Cubic Zr6Ni16Ge7 from first principles

The starting structure is Materials Project mp-672651.

Method
VASP relaxed the atoms and the lattice in PBE, with PBE PAW potentials (Ni_pv, Ge_d, Zr_sv), a 520 eV cutoff, Gaussian smearing of 0.1 eV and 4×4×4 k-points along the computed cell's own vectors. The spins are collinear and spin–orbit coupling is left out, so no moment has an orbital part. An atom's moment is the part within a sphere round it, so the atoms' moments needn't add up to the cell's.

Computing times, on virtual CPUs of a shared Intel Xeon server
Method | k-points | Work | Runs | Total CPU time
PBE (VASP) | 4×4×4 | 1 cell of 29 atoms, relaxed | 2 | 1.9 h
A total includes any relaxation, mostly from another method's geometry, and further runs for band edges, spin states, other properties or references, whose cells and meshes can differ.

The PBE formation energy is against the pure elements, each relaxed by the same method, and has no fitted corrections. In a test on known compounds, such values lay typically 0.05 eV per atom from measured enthalpies, and over 0.18 in one case of ten. It doesn't show whether the crystal is stable against other compounds.

Structure
The crystal is cubic (Fm-3m). Its 29-atom cell in extended XYZ format, in Å:
29
Lattice="0 5.8232 5.8232 5.8232 0 5.8232 5.8232 5.8232 0" pbc="T T T"
Ni 4.443 4.443 4.443
Ni 9.683 7.787 7.787
Ni 4.443 4.443 7.203
Ni 3.859 3.859 1.964
Ni 7.787 7.787 9.683
Ni 1.964 1.964 1.964
Ni 9.683 9.683 9.683
Ni 7.203 7.203 4.443
Ni 7.787 9.683 7.787
Ni 7.203 7.203 7.203
Ni 7.203 4.443 7.203
Ni 7.203 4.443 4.443
Ni 4.443 7.203 4.443
Ni 3.859 1.964 3.859
Ni 4.443 7.203 7.203
Ni 1.964 3.859 3.859
Ge 2.912 2.912 0
Ge 2.912 5.823 2.912
Ge 5.823 5.823 5.823
Ge 2.912 0 2.912
Ge 2.912 2.912 5.823
Ge 0 2.912 2.912
Ge 5.823 2.912 2.912
Zr 9.242 5.823 5.823
Zr 5.823 2.404 5.823
Zr 2.404 5.823 5.823
Zr 5.823 9.242 5.823
Zr 5.823 5.823 9.242
Zr 5.823 5.823 2.404

Spin moments in μB, in the same order of atoms:
PBE: 0.00 0.00 0.00 0.00 0.00 0.00 0.00 0.00 0.00 0.00 0.00 0.00 0.00 0.00 0.00 0.00 0.00 0.00 0.00 0.00 0.00 0.00 0.00 0.00 0.00 0.00 0.00 0.00 0.00

Results
Property | Method and value
Net spin moment of the 29-atom cell | PBE gives 0.00 μB
Formation energy | PBE gives −0.598 eV/atom
Volume | PBE gives 13.62 Å³ per atom

In PBE the state given has no atom with a moment of 0.1 μB or more, and no gap or one of under 0.1 eV. Its spins started with sizes of 1.5 μB on Ni. The crystal was relaxed from a start with parallel spins. No antiparallel start was tried, and one might keep its moments. The relaxation kept the symmetry of the atoms and their starting spins. Any distortions of under 0.02 Å were then averaged out.